Relaxed structures: MgCu

Films of MgCu with (110) faces were cut to different thicknesses. Each has the bulk's composition, and bare surfaces. The in-plane lattice was held at the bulk's, and all atoms relaxed.

MgCu (P4mm), relaxed in PBEsol (VASP):
{"group": "P4mm", "cell": {"a": 3.09, "c": 9.775}, "sites": [["Cu", "1a", 0, 0, 0.0354], ["Cu", "1b", 0.5, 0.5, 0.1559], ["Cu", "1b", 0.5, 0.5, 0.4781], ["Mg", "1a", 0, 0, 0.3174], ["Mg", "1a", 0, 0, 0.639], ["Mg", "1b", 0.5, 0.5, 0.8742]]}

The (110) surface of MgCu (P4mm), 4.4 Å film, relaxed in PBEsol (VASP):
12
Lattice="9.7751 0 0 0 4.3705 0 0 0 15.1888" pbc="T T F"
Mg 6.752 2.185 5.944
Mg 1.077 0 6.351
Mg 3.553 2.185 6.478
Cu 9.378 2.185 6.612
Cu 7.997 0 6.686
Cu 5.457 0 6.902
Cu 5.457 2.185 8.287
Cu 7.997 2.185 8.503
Cu 9.378 0 8.576
Mg 3.553 0 8.71
Mg 1.077 2.185 8.838
Mg 6.752 0 9.245

The (110) surface of MgCu (P4mm), 6.6 Å film, relaxed in PBEsol (VASP):
18
Lattice="9.7751 0 0 0 4.3705 0 0 0 17.3775" pbc="T T F"
Mg 6.69 2.185 6.339
Mg 1.191 0 6.386
Mg 3.545 2.185 6.447
Cu 8.218 0 6.649
Cu 5.143 0 6.683
Cu 9.419 2.185 6.694
Mg 3.461 0 8.689
Mg 6.674 0 8.689
Cu 9.528 0 8.689
Mg 1.313 2.185 8.689
Cu 5.128 2.185 8.689
Cu 8.123 2.185 8.689
Cu 5.143 0 10.694
Cu 8.218 0 10.729
Cu 9.419 2.185 10.684
Mg 3.545 2.185 10.931
Mg 1.191 0 10.991
Mg 6.69 2.185 11.039

The (110) surface of MgCu (P4mm), 8.8 Å film, relaxed in PBEsol (VASP):
24
Lattice="9.7751 0 0 0 4.3705 0 0 0 19.5663" pbc="T T F"
Mg 6.731 2.185 6.202
Mg 1.144 0 6.412
Mg 3.505 2.185 6.356
Cu 9.439 2.185 6.52
Cu 5.197 0 6.713
Cu 8.233 0 6.758
Cu 5.164 2.185 8.372
Cu 8.151 2.185 8.518
Mg 1.259 2.185 8.627
Mg 3.555 0 8.732
Mg 6.639 0 8.822
Cu 9.407 0 8.909
Mg 6.639 2.185 10.744
Cu 9.407 2.185 10.657
Mg 3.555 2.185 10.834
Mg 1.259 0 10.939
Cu 8.151 0 11.048
Cu 5.164 0 11.194
Cu 8.233 2.185 12.808
Cu 5.197 2.185 12.853
Cu 9.439 0 13.046
Mg 3.505 0 13.21
Mg 1.144 2.185 13.154
Mg 6.731 0 13.365
